Relaxed structures from a DFT study of vanadium (V, which isn't a vacancy) on Be's site in BeO (P63mc)

They can include metastable forms and reference structures, such as a clean host or a free molecule. Learned potentials proposed many of the starting structures, and made any amorphous part.

A periodic cell (Be111O112V, charge +2, atomic moments summing to 1 μB), relaxed in r2SCAN:
224
Lattice="-1.3454 11.6517 -4.3705 -9.4179 6.991 4.3705 9.4179 -2.3303 8.741" pbc="T T T"
O -1.347 8.546 -2.719
O -2.701 10.863 -2.716
O 0.002 10.869 -2.723
O -4.051 13.203 -2.717
Be -1.346 10.082 -2.163
Be -2.763 12.387 -2.14
O 0.024 3.278 -0.579
O -1.358 5.467 -0.533
O -2.694 7.779 -0.531
O -0.002 7.777 -0.53
O -4.038 10.099 -0.531
O -1.347 10.103 -0.531
O 1.344 10.101 -0.533
O -5.381 12.426 -0.53
O -2.694 12.427 -0.54
O -6.719 14.752 -0.533
V -0.031 1.537 -0.202
Be -1.428 3.986 0.032
Be -2.706 6.244 0.008
Be 0.003 6.241 0.01
Be -4.035 8.549 0.005
Be -1.346 8.55 0.01
Be 1.345 8.551 0.008
Be -5.378 10.877 0.006
Be -2.693 10.868 0.016
Be 0 10.87 0.015
Be 2.686 10.877 0.004
Be -6.723 13.205 0.004
Be -4.043 13.207 0.015
Be -1.346 13.205 0.009
Be -8.056 15.508 0.005
Be -5.377 15.534 0.007
Be -9.372 17.744 0.031
O -0.007 1.55 1.639
O -1.348 3.89 1.649
O -6.71 8.551 1.639
O -8.058 10.888 1.639
O -1.346 13.206 1.647
O -4.035 3.883 1.651
O 1.347 3.89 1.655
O -5.38 6.213 1.655
O -2.691 6.218 1.657
O 0 6.216 1.657
O 2.691 6.217 1.657
O -4.029 8.546 1.654
O -1.344 8.544 1.657
O 1.345 8.544 1.657
O 4.035 8.545 1.658
O -5.378 10.877 1.657
O -2.689 10.875 1.655
O -0.005 10.875 1.654
O 2.682 10.875 1.653
O -9.419 13.207 1.656
O -6.723 13.211 1.654
O -4.034 13.207 1.654
O -8.071 15.534 1.654
O -5.38 15.537 1.654
Be 1.402 0.74 2.219
Be -2.705 3.115 2.207
Be 2.703 3.113 2.207
Be -0.003 3.174 2.222
Be -4.032 5.439 2.192
Be 4.033 5.433 2.191
Be -1.348 5.463 2.202
Be 1.348 5.461 2.203
Be -5.353 7.765 2.181
Be -2.684 7.773 2.193
Be 0 7.775 2.193
Be 2.684 7.769 2.192
Be -6.709 10.109 2.175
Be -4.028 10.1 2.189
Be -1.346 10.097 2.195
Be 1.334 10.097 2.19
Be 4.003 10.093 2.179
Be -5.377 12.434 2.189
Be -2.69 12.428 2.191
Be -0.003 12.426 2.191
Be -8.061 12.456 2.181
Be -9.415 14.762 2.193
Be -6.721 14.762 2.19
Be -4.038 14.758 2.188
Be -8.052 17.075 2.199
O 1.343 0.775 3.828
O 4.035 0.778 3.84
O -2.685 3.105 3.84
O -0.002 3.109 3.832
O 2.684 3.103 3.842
O 5.378 3.107 3.842
O -6.709 5.413 3.835
O -4.027 5.433 3.84
O -1.342 5.436 3.842
O 1.34 5.435 3.843
O 4.024 5.426 3.84
O -7.913 7.704 3.79
O 5.356 7.733 3.838
O -5.345 7.766 3.838
O -2.676 7.763 3.844
O -0.001 7.763 3.843
O 2.679 7.761 3.843
O 6.553 9.998 3.823
O -6.723 10.101 3.843
O -4.032 10.095 3.841
O -1.348 10.095 3.844
O 1.33 10.093 3.841
O 3.994 10.094 3.838
O -5.381 12.432 3.841
O -2.69 12.428 3.841
O -0.001 12.427 3.841
O -8.057 12.461 3.839
O -6.724 14.771 3.841
O -4.04 14.759 3.839
Be -2.695 15.512 4.349
Be 2.693 1.553 4.383
Be 5.376 1.559 4.372
Be -1.35 3.89 4.387
Be 1.348 3.888 4.385
Be 4.031 3.878 4.377
Be -5.357 6.204 4.377
Be -2.684 6.213 4.38
Be 0 6.216 4.382
Be 2.683 6.208 4.38
Be 5.36 6.179 4.376
Be 6.677 8.397 4.411
Be -4 8.545 4.377
Be -1.338 8.544 4.378
Be 1.335 8.54 4.378
Be 4.007 8.528 4.378
Be -6.596 8.574 4.405
Be -5.351 10.89 4.377
Be -2.686 10.875 4.374
Be -0.01 10.872 4.374
Be 2.649 10.873 4.375
Be 5.228 10.907 4.411
Be -7.981 10.973 4.405
Be -6.71 13.235 4.377
Be -4.033 13.203 4.37
Be -1.346 13.196 4.368
Be 1.341 13.201 4.369
Be -5.383 15.54 4.371
O 6.71 -0.772 6.015
O 2.687 1.553 6.024
O 5.379 1.553 6.027
O -1.345 3.887 6.032
O 1.343 3.885 6.031
O 4.034 3.88 6.026
O 6.723 3.889 6.023
O -5.379 6.214 6.023
O -2.687 6.214 6.034
O -0.001 6.213 6.04
O 2.686 6.21 6.032
O 5.376 6.21 6.025
O -6.72 8.544 6.023
O -4.032 8.544 6.026
O -1.342 8.543 6.034
O 1.34 8.543 6.033
O 4.03 8.541 6.023
O -5.384 10.872 6.024
O -2.691 10.873 6.026
O -0.003 10.875 6.026
O 2.685 10.872 6.024
O -4.04 13.198 6.023
O -1.346 13.204 6.026
O 1.348 13.2 6.021
O -2.697 15.519 6.014
Be 6.712 0.787 6.543
Be 8.063 3.133 6.55
Be -4.059 14.734 6.549
Be -1.345 14.74 6.542
Be 4.027 0.776 6.557
Be -0.001 3.102 6.556
Be 2.691 3.104 6.558
Be 5.377 3.111 6.557
Be -4.032 5.435 6.557
Be -1.346 5.438 6.556
Be 1.345 5.436 6.556
Be 4.032 5.429 6.558
Be 6.721 5.438 6.561
Be 5.355 7.748 6.573
Be -5.358 7.76 6.571
Be -2.688 7.77 6.557
Be -0.001 7.769 6.556
Be 2.683 7.764 6.556
Be -4.032 10.098 6.562
Be -1.347 10.1 6.557
Be 1.337 10.099 6.558
Be 4.006 10.086 6.573
Be -2.694 12.421 6.556
Be 0.001 12.422 6.556
Be 2.689 12.423 6.56
O 4.036 0.775 8.21
O 6.738 0.771 8.213
O -0.001 3.104 8.209
O 2.694 3.105 8.21
O 5.384 3.109 8.212
O -4.039 5.439 8.208
O -1.341 5.441 8.239
O 1.34 5.441 8.236
O 4.039 5.435 8.208
O -2.694 7.77 8.21
O 0 7.761 8.238
O 2.694 7.769 8.207
O -1.346 10.102 8.211
O 1.345 10.101 8.209
O -2.694 12.429 8.211
O 0.001 12.429 8.212
O -1.346 14.77 8.212
Be 5.354 1.57 8.747
Be 1.349 3.863 8.722
Be 4.036 3.885 8.741
Be -2.713 6.225 8.72
Be 0.001 6.215 8.691
Be 2.711 6.222 8.723
Be -1.361 8.558 8.723
Be 1.363 8.557 8.723
Be -2.696 10.873 8.741
Be 0 10.874 8.741
Be -1.345 13.173 8.747
O 1.348 3.869 10.383
O -1.356 8.556 10.383
O -0.006 6.212 10.548
Be -1.422 5.394 10.788
Be 1.427 5.394 10.823
Be 0.003 7.861 10.823
Be 2.709 3.086 10.918

A periodic cell (Be51O52V, charge +3), relaxed in HSE06:
104
Lattice="6.7271 6.991 0 -2.6908 9.3213 0 4.0363 2.3303 8.741" pbc="T T T"
Be 1.475 3.986 0.046
Be 5.347 6.059 0.046
Be 0.011 6.203 0.006
Be 2.692 6.231 0.007
Be -1.322 8.378 0.046
Be 1.328 8.537 0.006
Be 3.881 8.604 0.044
Be 0.152 10.925 0.047
Be 2.689 10.89 0.007
Be 5.261 10.982 0.045
Be 1.36 13.199 0.008
Be 4.022 13.196 0.006
O 0.001 6.211 1.65
O -1.343 8.536 1.649
O 1.339 8.544 1.65
O 4.026 8.546 1.648
O 6.725 8.545 1.609
O 5.38 10.886 1.649
O 1.351 3.891 1.654
O 4.031 3.878 1.661
O 2.694 6.219 1.654
O 5.37 6.209 1.654
O 0.008 10.872 1.655
O 2.698 10.876 1.653
O 4.031 13.212 1.653
Be 2.701 3.109 2.212
Be 4.011 5.42 2.2
Be 1.35 5.469 2.199
Be 0.02 7.746 2.206
Be 2.661 7.765 2.202
Be 1.377 10.085 2.2
Be 4.027 10.108 2.214
Be 2.695 12.426 2.192
Be 5.376 12.46 2.202
Be 4.034 14.745 2.211
Be 5.241 7.693 2.253
Be -1.211 10.015 2.253
Be 6.724 10.256 2.252
O 1.342 5.44 3.832
O -0.001 7.767 3.838
O 2.689 7.771 3.835
O 5.378 7.767 3.828
O 8.074 7.763 3.828
O 1.345 10.093 3.833
O 4.038 10.096 3.837
O 6.725 10.102 3.827
O 5.383 12.428 3.835
O 4.039 14.76 3.835
O 2.691 3.107 3.856
O 4.036 5.435 3.853
O 2.689 12.428 3.853
Be 4.039 3.883 4.309
Be 1.334 3.902 4.361
Be 2.671 6.229 4.353
Be 5.4 6.214 4.361
Be 1.341 8.54 4.376
Be 6.726 8.546 4.371
Be 4.023 8.551 4.383
Be 0.009 10.857 4.362
Be 2.69 10.855 4.352
Be 5.367 10.883 4.383
Be 4.054 13.21 4.352
Be 6.724 13.209 4.375
Be 5.387 15.52 4.384
O 2.683 6.221 6.012
O 5.391 6.219 6.012
O 1.343 8.546 6.026
O 4.037 8.541 6.024
O 6.728 8.548 6.012
O 9.414 8.536 6.013
O 2.688 10.865 6.013
O 5.377 10.876 6.023
O 8.062 10.881 6.012
O 4.044 13.209 6.013
O 6.728 13.206 6.025
O 5.38 15.534 6.026
O 4.034 3.884 6.086
Be 2.642 3.081 6.367
Be 4.035 5.492 6.362
Be 2.736 12.401 6.36
Be 2.686 7.784 6.544
Be 5.386 7.783 6.543
Be 8.058 7.756 6.544
Be 1.343 10.082 6.538
Be 4.044 10.087 6.544
Be 6.709 10.096 6.542
Be 5.397 12.425 6.544
Be 8.06 12.44 6.537
Be 4.05 14.762 6.54
Be 6.728 14.758 6.551
O 6.728 5.43 8.219
O 4.039 5.519 8.191
O 2.682 7.784 8.209
O 5.395 7.776 8.206
O 8.061 7.754 8.209
O 4.037 10.081 8.206
O 6.711 10.102 8.204
O 9.348 10.061 8.19
O 2.759 12.389 8.191
O 5.398 12.426 8.21
O 8.079 12.43 8.215
O 6.726 14.759 8.214
O 8.064 17.095 8.217
V 4.038 3.885 8.653

A periodic cell (Be51O52V, charge +2, net moment 1 μB), relaxed in HSE06:
104
Lattice="6.7271 6.991 0 -2.6908 9.3213 0 4.0363 2.3303 8.741" pbc="T T T"
Be 1.433 3.969 0.034
Be 5.333 6.08 0.041
Be 0.01 6.213 0.006
Be 2.686 6.222 0.01
Be -1.31 8.433 0.029
Be 1.333 8.54 0.007
Be 3.897 8.58 0.038
Be 0.119 10.897 0.034
Be 2.699 10.889 0.009
Be 5.31 10.971 0.029
Be 1.349 13.19 0.009
Be 4.025 13.206 0.009
O -1.345 8.54 1.645
O 6.722 8.543 1.638
O 5.382 10.882 1.645
O 1.352 3.887 1.657
O 4.034 3.879 1.663
O 0.001 6.214 1.65
O 2.693 6.216 1.659
O 5.37 6.205 1.658
O 1.341 8.545 1.651
O 4.025 8.547 1.652
O 0.006 10.875 1.657
O 2.696 10.878 1.656
O 4.033 13.209 1.655
Be 2.698 3.108 2.203
Be 4.018 5.425 2.202
Be 1.345 5.454 2.197
Be 5.313 7.733 2.225
Be 0.011 7.759 2.199
Be 2.671 7.764 2.201
Be -1.295 10.062 2.214
Be 1.361 10.089 2.196
Be 4.031 10.106 2.202
Be 6.723 10.162 2.215
Be 2.692 12.428 2.193
Be 5.383 12.446 2.196
Be 4.037 14.75 2.2
O 1.343 5.44 3.835
O -0.001 7.768 3.837
O 2.689 7.769 3.837
O 5.38 7.768 3.829
O 8.07 7.766 3.827
O 1.345 10.095 3.834
O 4.038 10.097 3.834
O 6.725 10.099 3.827
O 5.383 12.429 3.834
O 4.039 14.761 3.832
O 2.695 3.109 3.863
O 4.035 5.428 3.862
O 2.685 12.431 3.86
Be 4.038 3.882 4.331
Be 1.331 3.897 4.357
Be 2.676 6.225 4.36
Be 5.396 6.216 4.362
Be 1.342 8.542 4.371
Be 4.029 8.547 4.374
Be 6.727 8.546 4.37
Be 0.002 10.856 4.356
Be 2.691 10.86 4.357
Be 5.374 10.88 4.372
Be 4.051 13.211 4.357
Be 6.726 13.209 4.37
Be 5.385 15.528 4.372
O 2.683 6.228 6.012
O 5.397 6.225 6.008
O 4.039 8.541 6.02
O 6.73 8.549 6.016
O 9.409 8.531 6.01
O 1.341 8.551 6.023
O 2.692 10.861 6.01
O 5.377 10.877 6.019
O 8.056 10.881 6.01
O 4.054 13.208 6.008
O 6.735 13.208 6.023
O 5.381 15.531 6.02
O 4.031 3.882 6.18
Be 2.614 3.065 6.423
Be 4.04 5.529 6.455
Be 8.057 7.749 6.547
Be 2.683 7.79 6.545
Be 5.39 7.784 6.547
Be 1.343 10.09 6.541
Be 4.046 10.084 6.544
Be 6.705 10.097 6.546
Be 2.771 12.385 6.457
Be 5.405 12.428 6.547
Be 8.068 12.439 6.541
Be 4.049 14.76 6.543
Be 6.729 14.76 6.551
O 6.727 5.427 8.213
O 4.062 5.598 8.166
O 8.05 7.738 8.209
O 2.679 7.797 8.206
O 5.395 7.787 8.206
O 9.257 10.004 8.194
O 4.043 10.081 8.202
O 6.699 10.097 8.204
O 2.839 12.369 8.164
O 5.417 12.427 8.208
O 8.094 12.425 8.212
O 6.73 14.76 8.212
O 8.064 17.108 8.213
V 4.001 3.868 8.546

A periodic cell (Be51O52V, charge +1, net moment 2 μB), relaxed in HSE06:
104
Lattice="6.7271 6.991 0 -2.6908 9.3213 0 4.0363 2.3303 8.741" pbc="T T T"
Be 1.395 3.966 0.014
Be 5.318 6.129 0.015
Be 0.007 6.214 0.001
Be 2.687 6.222 0.004
Be -1.299 8.461 0.012
Be 1.338 8.538 0.002
Be 3.936 8.546 0.012
Be 0.102 10.865 0.015
Be 2.712 10.881 0.006
Be 5.34 10.969 0.012
Be 1.339 13.183 0.006
Be 4.02 13.221 0.006
O 0 6.214 1.649
O -1.345 8.543 1.646
O 1.342 8.545 1.649
O 4.032 8.546 1.647
O 5.384 10.882 1.647
O 1.349 3.886 1.653
O 4.032 3.878 1.66
O 2.693 6.216 1.656
O 5.371 6.211 1.653
O 6.725 8.544 1.748
O 0.004 10.872 1.653
O 2.697 10.878 1.655
O 4.03 13.21 1.655
Be 2.695 3.106 2.197
Be 1.345 5.447 2.19
Be 4.026 5.428 2.197
Be 0.006 7.763 2.192
Be 2.682 7.768 2.191
Be 5.351 7.754 2.224
Be -1.32 10.08 2.224
Be 1.356 10.092 2.19
Be 4.037 10.102 2.19
Be 6.726 10.13 2.224
Be 2.689 12.429 2.193
Be 5.382 12.439 2.19
Be 4.035 14.757 2.189
O 1.344 5.441 3.83
O -0.001 7.767 3.835
O 2.689 7.771 3.832
O 5.374 7.765 3.847
O 8.077 7.761 3.848
O 1.346 10.095 3.83
O 4.039 10.097 3.831
O 6.725 10.106 3.847
O 5.382 12.43 3.831
O 4.038 14.761 3.829
O 2.695 3.109 3.858
O 4.035 5.427 3.859
O 2.684 12.431 3.858
Be 1.336 3.896 4.365
Be 4.035 3.882 4.369
Be 2.679 6.224 4.359
Be 5.392 6.216 4.365
Be 1.342 8.544 4.367
Be 4.031 8.545 4.373
Be 6.727 8.546 4.372
Be 0.003 10.861 4.365
Be 2.692 10.861 4.357
Be 5.375 10.88 4.372
Be 4.048 13.211 4.357
Be 6.727 13.208 4.367
Be 5.384 15.528 4.374
O 2.679 6.233 6.003
O 5.398 6.226 6.005
O 4.037 8.54 6.02
O 6.73 8.55 6.019
O 9.408 8.525 6.006
O 1.338 8.552 6.019
O 2.693 10.855 6.002
O 5.373 10.878 6.02
O 8.053 10.884 6.006
O 4.057 13.206 6.001
O 6.735 13.208 6.018
O 5.378 15.525 6.022
O 4.034 3.883 6.165
Be 4.036 5.535 6.495
Be 8.058 7.747 6.549
Be 2.679 7.79 6.548
Be 5.39 7.782 6.549
Be 9.331 10.05 6.496
Be 1.34 10.096 6.545
Be 4.043 10.083 6.548
Be 6.707 10.1 6.548
Be 2.774 12.379 6.493
Be 5.405 12.429 6.549
Be 8.073 12.436 6.544
Be 4.041 14.753 6.546
Be 6.727 14.759 6.553
O 4.038 5.674 8.146
O 9.207 9.977 8.146
O 2.896 12.311 8.145
O 6.713 5.416 8.21
O 8.041 7.722 8.207
O 2.667 7.815 8.205
O 5.399 7.797 8.204
O 4.052 10.068 8.201
O 6.689 10.097 8.203
O 5.434 12.426 8.206
O 8.098 12.426 8.208
O 6.727 14.759 8.21
O 8.061 17.113 8.21
V 4.032 3.882 8.571

A periodic cell (Be51O52V, net moment 3 μB), relaxed in HSE06:
104
Lattice="6.7271 6.991 0 -2.6908 9.3213 0 4.0363 2.3303 8.741" pbc="T T T"
Be 1.391 3.957 0.008
Be 5.312 6.133 0.011
Be 2.694 6.223 0.003
Be 3.937 8.517 0.003
Be 0.068 10.861 0.004
Be 2.727 10.874 0.004
Be 5.382 10.971 0
Be 1.337 13.17 0.005
Be 4.023 13.227 0.004
O -1.347 8.542 1.647
O 4.029 8.546 1.648
O 5.387 10.884 1.646
O 1.357 3.889 1.662
O 4.036 3.872 1.664
O 0.003 6.214 1.652
O 2.698 6.217 1.662
O 5.368 6.202 1.662
O 1.34 8.547 1.652
O 0.006 10.876 1.659
O 2.702 10.878 1.656
O 4.03 13.208 1.657
O 6.714 8.545 1.787
Be 2.694 3.103 2.198
Be 1.347 5.442 2.187
Be 4.031 5.425 2.201
Be -0.001 7.769 2.185
Be 2.686 7.77 2.188
Be 5.371 7.761 2.214
Be -1.348 10.096 2.2
Be 1.349 10.097 2.184
Be 4.044 10.1 2.182
Be 6.731 10.104 2.208
Be 2.69 12.428 2.197
Be 5.385 12.434 2.185
Be 4.035 14.762 2.182
O 1.346 5.444 3.832
O 0.001 7.765 3.833
O 2.689 7.771 3.833
O 8.077 7.759 3.846
O 1.349 10.094 3.828
O 4.041 10.096 3.83
O 5.383 12.431 3.831
O 4.039 14.761 3.827
O 2.694 3.108 3.864
O 4.034 5.423 3.865
O 5.369 7.763 3.854
O 6.724 10.11 3.852
O 2.682 12.432 3.861
Be 1.333 3.894 4.366
Be 4.031 3.88 4.404
Be 2.683 6.223 4.363
Be 5.391 6.216 4.367
Be 1.343 8.544 4.365
Be 4.034 8.543 4.375
Be 6.728 8.546 4.367
Be -0.001 10.857 4.362
Be 2.692 10.863 4.36
Be 5.378 10.88 4.372
Be 4.045 13.212 4.359
Be 6.729 13.207 4.367
Be 5.384 15.531 4.368
O 2.679 6.238 6
O 5.411 6.23 5.998
O 4.038 8.541 6.022
O 9.408 8.513 5.994
O 1.339 8.55 6.013
O 6.735 8.552 6.022
O 2.69 10.853 5.997
O 5.368 10.881 6.019
O 8.046 10.887 6
O 4.061 13.21 5.995
O 6.739 13.207 6.017
O 5.384 15.52 6.015
O 4.023 3.885 6.174
Be 4.048 5.554 6.532
Be 9.308 10.029 6.526
Be 1.339 10.098 6.548
Be 2.779 12.381 6.535
Be 8.082 12.432 6.548
Be 8.061 7.739 6.555
Be 2.68 7.791 6.553
Be 5.396 7.783 6.558
Be 4.036 10.087 6.556
Be 6.703 10.103 6.552
Be 5.403 12.432 6.558
Be 4.044 14.752 6.551
Be 6.73 14.757 6.555
O 4.073 5.781 8.128
O 9.097 9.893 8.124
O 2.952 12.298 8.133
O 6.728 5.419 8.203
O 8.033 7.691 8.208
O 2.662 7.832 8.203
O 5.417 7.82 8.207
O 4.047 10.064 8.203
O 6.66 10.102 8.202
O 5.452 12.431 8.208
O 8.12 12.417 8.205
O 6.736 14.753 8.209
O 8.058 17.106 8.201
V 3.98 3.882 8.521
Be 4.049 8.548 8.739
Be 2.729 10.837 8.739
Be 5.362 10.875 8.74

A periodic cell (Be51O52V, charge -1, net moment 4 μB), relaxed in HSE06:
104
Lattice="6.7271 6.991 0 -2.6908 9.3213 0 4.0363 2.3303 8.741" pbc="T T T"
Be 2.722 10.88 0
Be 1.333 13.181 -0.001
O 1.352 3.889 1.663
O 4.032 3.875 1.663
O 0.001 6.207 1.652
O 2.697 6.219 1.658
O 5.366 6.208 1.665
O -1.341 8.537 1.656
O 1.337 8.546 1.652
O 4.026 8.549 1.656
O 0.01 10.872 1.663
O 2.702 10.881 1.661
O 5.382 10.886 1.657
O 4.026 13.212 1.659
O 6.724 8.546 1.873
Be 2.686 3.101 2.192
Be 1.348 5.439 2.178
Be 4.032 5.43 2.193
Be -0.003 7.764 2.179
Be 2.688 7.773 2.18
Be 5.38 7.772 2.209
Be -1.352 10.098 2.207
Be 1.349 10.096 2.18
Be 4.048 10.096 2.182
Be 6.727 10.096 2.21
Be 2.686 12.431 2.194
Be 5.38 12.431 2.18
Be 4.032 14.772 2.177
O 1.343 5.445 3.825
O 0.001 7.763 3.833
O 2.687 7.772 3.83
O 1.35 10.092 3.825
O 4.042 10.095 3.834
O 5.381 12.431 3.83
O 4.039 14.764 3.826
O 2.694 3.108 3.859
O 4.032 5.424 3.858
O 5.36 7.759 3.869
O 8.089 7.753 3.866
O 6.722 10.123 3.869
O 2.684 12.431 3.855
Be 1.334 3.897 4.37
Be 4.032 3.88 4.414
Be 2.68 6.222 4.36
Be 5.387 6.217 4.371
Be 1.342 8.542 4.366
Be 4.032 8.54 4.382
Be 6.728 8.548 4.362
Be 0.003 10.861 4.37
Be 2.693 10.86 4.36
Be 5.377 10.882 4.381
Be 4.045 13.215 4.358
Be 6.726 13.207 4.366
Be 5.386 15.532 4.375
O 2.67 6.236 5.986
O 5.41 6.225 5.996
O 1.337 8.544 6.01
O 4.036 8.535 6.027
O 9.414 8.519 5.994
O 6.734 8.554 6.022
O 2.69 10.84 5.985
O 5.364 10.881 6.027
O 8.045 10.898 5.994
O 4.066 13.216 5.983
O 6.73 13.211 6.011
O 5.385 15.527 6.018
O 4.037 3.881 6.137
Be 4.037 5.539 6.547
Be 9.324 10.05 6.546
Be 1.339 10.097 6.548
Be 2.784 12.373 6.537
Be 8.075 12.437 6.549
Be 2.678 7.78 6.567
Be 5.397 7.775 6.569
Be 8.067 7.754 6.565
Be 4.033 10.081 6.573
Be 6.71 10.106 6.567
Be 5.397 12.434 6.568
Be 4.041 14.753 6.551
Be 6.726 14.759 6.556
O 4.031 5.821 8.097
O 9.066 9.914 8.095
O 3.046 12.228 8.084
O 6.736 5.423 8.193
O 8.041 7.697 8.211
O 2.641 7.832 8.209
O 5.428 7.81 8.211
O 4.05 10.031 8.21
O 6.654 10.114 8.209
O 5.466 12.439 8.211
O 8.084 12.443 8.193
O 6.727 14.758 8.208
O 8.054 17.086 8.189
V 4.054 3.857 8.572
Be 5.392 6.242 8.733
Be 4.045 8.523 8.732
Be 9.381 8.528 8.735
Be 6.738 8.562 8.733
Be 2.708 10.848 8.731
Be 5.354 10.875 8.732
Be 8.02 10.872 8.732
Be 4.082 13.189 8.736
Be 9.413 13.256 8.734
Be 8.053 15.559 8.74

A periodic cell (Be51O52V, charge -2, net moment 5 μB), relaxed in HSE06:
104
Lattice="6.7271 6.991 0 -2.6908 9.3213 0 4.0363 2.3303 8.741" pbc="T T T"
Be -0.059 10.882 0
V 0.043 1.536 0.153
O 4.03 3.872 1.648
O 4.028 13.216 1.649
O 1.355 3.911 1.683
O 0.003 6.21 1.652
O 2.693 6.222 1.653
O 5.355 6.197 1.681
O -1.325 8.518 1.682
O 1.341 8.54 1.652
O 4.012 8.543 1.671
O 0.037 10.864 1.686
O 2.709 10.875 1.651
O 5.378 10.904 1.673
O 6.703 8.556 2.121
Be 2.681 3.095 2.182
Be 1.348 5.447 2.178
Be 4.025 5.426 2.18
Be 0.004 7.759 2.182
Be 2.685 7.772 2.179
Be 5.36 7.763 2.235
Be -1.348 10.096 2.205
Be 1.361 10.091 2.177
Be 4.055 10.094 2.182
Be 6.724 10.118 2.233
Be 2.689 12.428 2.172
Be 5.379 12.441 2.178
Be 4.034 14.776 2.176
O 2.685 3.102 3.837
O 4.023 5.424 3.834
O 1.342 5.455 3.826
O 0.008 7.758 3.84
O 2.682 7.772 3.833
O 1.361 10.084 3.823
O 4.048 10.093 3.837
O 2.691 12.425 3.821
O 5.38 12.442 3.829
O 4.038 14.768 3.823
O 5.325 7.742 3.908
O 8.114 7.737 3.894
O 6.719 10.162 3.908
Be 6.726 8.549 4.325
Be 2.697 10.857 4.346
Be 4.043 13.22 4.344
Be 1.338 3.906 4.373
Be 4.028 3.876 4.367
Be 2.68 6.222 4.354
Be 5.377 6.209 4.371
Be 1.345 8.538 4.369
Be 4.024 8.539 4.398
Be 0.011 10.857 4.366
Be 5.375 10.893 4.395
Be 6.725 13.207 4.37
Be 5.392 15.532 4.38
O 4.036 3.883 6.005
O 2.665 6.233 5.972
O 5.412 6.217 5.985
O 1.34 8.535 6.01
O 4.029 8.54 6.039
O 6.733 8.554 6.021
O 2.687 10.836 5.96
O 5.359 10.887 6.037
O 8.054 10.904 5.988
O 4.063 13.224 5.958
O 6.721 13.209 6.013
O 5.392 15.529 6.02
O 6.738 17.842 5.983
Be 2.65 3.086 6.514
Be 4.037 5.485 6.507
Be 1.344 10.093 6.538
Be 2.736 12.399 6.479
Be 8.071 12.436 6.544
Be 4.043 14.757 6.541
Be 2.685 7.765 6.574
Be 5.394 7.765 6.568
Be 8.076 7.77 6.56
Be 4.023 10.095 6.583
Be 6.723 10.106 6.565
Be 5.373 12.437 6.577
Be 6.726 14.757 6.558
O 4.03 5.744 8.029
O 9.152 9.954 8.038
O 2.97 12.263 7.99
O 6.75 5.439 8.172
O 8.059 7.727 8.207
O 2.658 7.803 8.211
O 5.416 7.793 8.211
O 4.041 10.055 8.216
O 6.682 10.112 8.208
O 5.426 12.44 8.215
O 8.066 12.445 8.179
O 6.729 14.757 8.204
O 8.062 17.068 8.171
Be 5.369 6.168 8.736
Be 4.043 8.531 8.728
Be 6.736 8.556 8.726
Be 9.44 8.58 8.737
Be 2.653 10.913 8.736
Be 5.362 10.878 8.728
Be 8.096 10.88 8.729
Be 6.737 13.203 8.732
Be 9.434 13.181 8.734
Be 5.374 15.529 8.726
Be 8.067 15.547 8.73

A periodic cell (Be51O52V, charge -3, net moment 4 μB), relaxed in HSE06:
104
Lattice="6.7271 6.991 0 -2.6908 9.3213 0 4.0363 2.3303 8.741" pbc="T T T"
Be -0.427 11.032 0.148
V 0.023 1.529 0.173
Be 1.282 3.407 0.153
O 4.031 13.219 1.648
O 4.041 3.875 1.654
O 0.005 6.221 1.653
O 2.702 6.227 1.654
O 5.351 6.197 1.678
O -1.323 8.515 1.673
O 1.35 8.537 1.65
O 4.011 8.54 1.665
O 2.726 10.876 1.651
O 5.383 10.912 1.664
O 1.372 3.941 1.755
O 0.087 10.862 1.756
O 6.641 8.533 2.144
Be -1.358 10.131 2.143
Be 2.692 3.096 2.208
Be 4.024 5.422 2.176
Be 1.354 5.46 2.168
Be 0.008 7.769 2.172
Be 2.683 7.771 2.166
Be 1.382 10.086 2.17
Be 4.067 10.095 2.168
Be 6.74 10.101 2.202
Be 2.694 12.426 2.169
Be 5.391 12.445 2.169
Be 4.038 14.784 2.169
Be 5.327 7.746 2.264
O 4.024 5.425 3.835
O 1.343 5.469 3.829
O 0.009 7.766 3.834
O 2.682 7.775 3.825
O 1.376 10.077 3.829
O 4.056 10.094 3.825
O 2.698 12.427 3.824
O 5.387 12.442 3.821
O 4.04 14.771 3.817
O 2.697 3.109 3.864
O 5.302 7.731 3.927
O 8.113 7.745 3.888
O 6.725 10.162 3.907
Be 6.724 8.547 4.314
Be 2.705 10.854 4.339
Be 4.054 13.222 4.343
Be 1.339 3.912 4.369
Be 4.034 3.881 4.378
Be 2.678 6.228 4.35
Be 5.379 6.205 4.385
Be 1.347 8.54 4.368
Be 4.017 8.544 4.405
Be 0.014 10.855 4.356
Be 5.384 10.889 4.391
Be 6.729 13.214 4.371
Be 5.393 15.544 4.372
O 2.691 10.833 5.944
O 4.069 13.225 5.947
O 4.042 3.886 6.009
O 2.665 6.241 5.959
O 5.418 6.214 5.986
O 1.341 8.538 6.009
O 4.021 8.546 6.032
O 6.742 8.556 6.003
O 5.361 10.878 6.024
O 8.058 10.909 5.989
O 6.727 13.216 6.004
O 5.4 15.535 6.009
O 6.743 17.845 5.981
Be 2.655 3.09 6.51
Be 4.042 5.5 6.507
Be 1.349 10.097 6.536
Be 2.752 12.399 6.472
Be 8.074 12.444 6.545
Be 2.69 7.769 6.574
Be 5.399 7.768 6.602
Be 8.073 7.771 6.556
Be 4.027 10.098 6.584
Be 6.722 10.103 6.564
Be 5.377 12.434 6.606
Be 4.052 14.756 6.561
Be 6.726 14.756 6.56
O 3.993 5.76 8.006
O 9.157 9.954 8.037
O 2.958 12.231 7.961
O 6.8 5.457 8.153
O 8.072 7.729 8.204
O 2.654 7.818 8.207
O 5.407 7.887 8.175
O 4.035 10.063 8.215
O 6.705 10.113 8.204
O 5.51 12.383 8.178
O 8.089 12.451 8.178
O 6.742 14.759 8.203
O 8.059 17.071 8.17
Be 4.072 8.529 8.714
Be 6.716 8.546 8.708
Be 9.424 8.571 8.727
Be 2.678 10.906 8.72
Be 5.372 10.899 8.708
Be 8.083 10.878 8.714
Be 6.727 13.188 8.717
Be 9.437 13.212 8.72
Be 5.372 15.522 8.722
Be 8.068 15.552 8.727
